Computed properties of Ca2RuCoSn4 (Amm2)

This crystal was derived from Ca2RuIrSn4 (Amm2) by replacing Ir by Co.

How was it computed?
Our DFT code relaxed the cell in r2SCAN, with our DFT code's soft PAW datasets, plane waves to 500 eV, Gaussian smearing of 0.1 eV. A copy was also relaxed with the hybrid HSE06 (our DFT code), PBEsol (our DFT code) and the machine-learned potential MACE-MPA-0.

Computing times, on virtual CPUs of a shared AMD EPYC server
Method | k-points | One run
r2SCAN (our DFT code) | 5×9×9 | 3.1 min on 1 CPU
r2SCAN (GPAW) | 5×9×9 | not given
PBEsol (our DFT code) | 5×9×9 | 96 s on 1 CPU
TASK (VASP) | 5×9×9 | not given
r2SCAN (our DFT code, second run) | 5×9×9 | 2.1 min on 1 CPU
HISS+SOC (our DFT code) | 4×7×7 | 21 min on 16 CPUs
HSE06 (our DFT code) | 4×7×7 | 91 s on 6 CPUs
MACE-MPA-0 | n/a | under 1 s on 1 CPU
One run is the wall time to compute the 8-atom cell from scratch, at fixed geometry with those k-points, plus any analysis of its bands, orbitals and charges, which differs between methods.

The properties listed below are for a state with no moment on Co. HSE06 tends to make a metal's bands too wide and its moments too large, so a GGA is often nearer to measurement. The density of states is a broadened average over interpolated bands, and can be 20% or more from the value at the Fermi level itself. The k-mesh alone can make changes of about 3% in the density of states, so its trend here is hardly resolved.

Where are the atoms?
The crystal is orthorhombic (Amm2). Its primitive cell in POSCAR format:
Ca2RuCoSn4
1.0
0 7.4239 0
-2.1344 0 5.4773
2.1353 0 5.477
Ca Ru Sn Co
2 1 4 1
Direct
0 0.9973 0.9973
0.5 0.8707 0.8707
0 0.7213 0.7213
0.7918 0.2837 0.2837
0.2082 0.2837 0.2837
0.6959 0.582 0.582
0.3041 0.582 0.582
0.5 0.1456 0.1456

What does the calculation predict?
Formation energy (eV/atom): r2SCAN gives −0.375, HSE06 gives −0.331, PBEsol gives −0.437, MACE-MPA-0 gives −0.392
Volume per atom (Å³): r2SCAN gives 21.70, HSE06 gives 21.50, PBEsol gives 21.15, MACE-MPA-0 gives 21.91
Bulk modulus (GPa): PBEsol gives 77, MACE-MPA-0 gives 66
Density of states at E_F (states/eV per atom): r2SCAN gives 0.49, HSE06 gives 0.41, PBEsol gives 0.54
Shear modulus (GPa): PBEsol gives 42, MACE-MPA-0 gives 31
Debye temperature from elasticity (K): PBEsol gives 292, MACE-MPA-0 gives 256

It has no band gap in r2SCAN. It has none in HISS+SOC or HSE06 either.

What is known of its stability?
At 0 K, PBEsol finds no imaginary vibration at the zone centre.